Relaxed structures: MgY2ScC

In MgY2ScC, every Mg atom was replaced by Zn, Ag or Cd. Each began in the structure of MgY2ScC, and the atoms and the lattice relaxed within its symmetry.

MgY2ScC (P4/mmm), relaxed in r2SCAN+SOC (our DFT code):
{"group": "P4/mmm", "cell": {"a": 5.039, "c": 4.535}, "sites": [["C", "1b", 0, 0, 0.5], ["Mg", "1c", 0.5, 0.5, 0], ["Sc", "1a", 0, 0, 0], ["Y", "2e", 0, 0.5, 0.5]]}

MgY2ScC (P4/mmm), relaxed in OFR2 (VASP):
{"group": "P4/mmm", "cell": {"a": 4.999, "c": 4.514}, "sites": [["C", "1b", 0, 0, 0.5], ["Mg", "1c", 0.5, 0.5, 0], ["Sc", "1a", 0, 0, 0], ["Y", "2e", 0, 0.5, 0.5]]}

ZnY2ScC (P4/mmm), unstable to distortion according to a learned potential, relaxed in PBEsol (our DFT code):
{"group": "P4/mmm", "cell": {"a": 4.882, "c": 4.371}, "sites": [["C", "1b", 0, 0, 0.5], ["Sc", "1a", 0, 0, 0], ["Y", "2e", 0, 0.5, 0.5], ["Zn", "1c", 0.5, 0.5, 0]]}

ZnY2ScC (P4/mmm), unstable to distortion according to a learned potential, relaxed in r2SCAN+SOC (our DFT code):
{"group": "P4/mmm", "cell": {"a": 4.934, "c": 4.415}, "sites": [["C", "1b", 0, 0, 0.5], ["Sc", "1a", 0, 0, 0], ["Y", "2e", 0, 0.5, 0.5], ["Zn", "1c", 0.5, 0.5, 0]]}

ZnY2ScC (P4/mmm), unstable to distortion according to a learned potential, relaxed in OFR2 (VASP):
{"group": "P4/mmm", "cell": {"a": 4.894, "c": 4.396}, "sites": [["C", "1b", 0, 0, 0.5], ["Sc", "1a", 0, 0, 0], ["Y", "2e", 0, 0.5, 0.5], ["Zn", "1c", 0.5, 0.5, 0]]}

ZnY2ScC (P4/mmm), unstable to distortion according to a learned potential, relaxed in HSE06 (our DFT code):
{"group": "P4/mmm", "cell": {"a": 4.952, "c": 4.409}, "sites": [["C", "1b", 0, 0, 0.5], ["Sc", "1a", 0, 0, 0], ["Y", "2e", 0, 0.5, 0.5], ["Zn", "1c", 0.5, 0.5, 0]]}

AgY2ScC (P4/mmm), unstable to distortion according to a learned potential, relaxed in PBEsol (our DFT code):
{"group": "P4/mmm", "cell": {"a": 4.891, "c": 4.382}, "sites": [["Ag", "1c", 0.5, 0.5, 0], ["C", "1b", 0, 0, 0.5], ["Sc", "1a", 0, 0, 0], ["Y", "2e", 0, 0.5, 0.5]]}

AgY2ScC (P4/mmm), unstable to distortion according to a learned potential, relaxed in r2SCAN+SOC (our DFT code):
{"group": "P4/mmm", "cell": {"a": 4.948, "c": 4.425}, "sites": [["Ag", "1c", 0.5, 0.5, 0], ["C", "1b", 0, 0, 0.5], ["Sc", "1a", 0, 0, 0], ["Y", "2e", 0, 0.5, 0.5]]}

AgY2ScC (P4/mmm), unstable to distortion according to a learned potential, relaxed in OFR2 (VASP):
{"group": "P4/mmm", "cell": {"a": 4.908, "c": 4.404}, "sites": [["Ag", "1c", 0.5, 0.5, 0], ["C", "1b", 0, 0, 0.5], ["Sc", "1a", 0, 0, 0], ["Y", "2e", 0, 0.5, 0.5]]}

AgY2ScC (P4/mmm), unstable to distortion according to a learned potential, relaxed in HSE06 (our DFT code):
{"group": "P4/mmm", "cell": {"a": 4.958, "c": 4.43}, "sites": [["Ag", "1c", 0.5, 0.5, 0], ["C", "1b", 0, 0, 0.5], ["Sc", "1a", 0, 0, 0], ["Y", "2e", 0, 0.5, 0.5]]}

CdY2ScC (P4/mmm), unstable to distortion according to a learned potential, relaxed in PBEsol (our DFT code):
{"group": "P4/mmm", "cell": {"a": 4.929, "c": 4.425}, "sites": [["C", "1b", 0, 0, 0.5], ["Cd", "1c", 0.5, 0.5, 0], ["Sc", "1a", 0, 0, 0], ["Y", "2e", 0, 0.5, 0.5]]}

CdY2ScC (P4/mmm), unstable to distortion according to a learned potential, relaxed in r2SCAN+SOC (our DFT code):
{"group": "P4/mmm", "cell": {"a": 4.986, "c": 4.468}, "sites": [["C", "1b", 0, 0, 0.5], ["Cd", "1c", 0.5, 0.5, 0], ["Sc", "1a", 0, 0, 0], ["Y", "2e", 0, 0.5, 0.5]]}

CdY2ScC (P4/mmm), unstable to distortion according to a learned potential, relaxed in OFR2 (VASP):
{"group": "P4/mmm", "cell": {"a": 4.945, "c": 4.452}, "sites": [["C", "1b", 0, 0, 0.5], ["Cd", "1c", 0.5, 0.5, 0], ["Sc", "1a", 0, 0, 0], ["Y", "2e", 0, 0.5, 0.5]]}

CdY2ScC (P4/mmm), unstable to distortion according to a learned potential, relaxed in HSE06 (our DFT code):
{"group": "P4/mmm", "cell": {"a": 5.0, "c": 4.455}, "sites": [["C", "1b", 0, 0, 0.5], ["Cd", "1c", 0.5, 0.5, 0], ["Sc", "1a", 0, 0, 0], ["Y", "2e", 0, 0.5, 0.5]]}

AgY2ScC (P4/mmm), held on the lattice of MgY2ScC, relaxed in r2SCAN (our DFT code):
{"group": "P4/mmm", "cell": {"a": 5.041, "c": 4.533}, "sites": [["Ag", "1c", 0.5, 0.5, 0], ["C", "1b", 0, 0, 0.5], ["Sc", "1a", 0, 0, 0], ["Y", "2e", 0, 0.5, 0.5]]}

AgY2ScC (P4/mmm), held on the lattice of MgY2ScC, relaxed in PBEsol (our DFT code):
{"group": "P4/mmm", "cell": {"a": 4.984, "c": 4.481}, "sites": [["Ag", "1c", 0.5, 0.5, 0], ["C", "1b", 0, 0, 0.5], ["Sc", "1a", 0, 0, 0], ["Y", "2e", 0, 0.5, 0.5]]}

AgY2ScC (P4/mmm), held on the lattice of MgY2ScC, relaxed in r2SCAN+SOC (our DFT code):
{"group": "P4/mmm", "cell": {"a": 5.039, "c": 4.535}, "sites": [["Ag", "1c", 0.5, 0.5, 0], ["C", "1b", 0, 0, 0.5], ["Sc", "1a", 0, 0, 0], ["Y", "2e", 0, 0.5, 0.5]]}

AgY2ScC (P4/mmm), held on the lattice of MgY2ScC, relaxed in OFR2 (VASP):
{"group": "P4/mmm", "cell": {"a": 4.999, "c": 4.512}, "sites": [["Ag", "1c", 0.5, 0.5, 0], ["C", "1b", 0, 0, 0.5], ["Sc", "1a", 0, 0, 0], ["Y", "2e", 0, 0.5, 0.5]]}

AgY2ScC (P4/mmm), held on the lattice of MgY2ScC, relaxed in HSE06 (our DFT code):
{"group": "P4/mmm", "cell": {"a": 5.044, "c": 4.52}, "sites": [["Ag", "1c", 0.5, 0.5, 0], ["C", "1b", 0, 0, 0.5], ["Sc", "1a", 0, 0, 0], ["Y", "2e", 0, 0.5, 0.5]]}
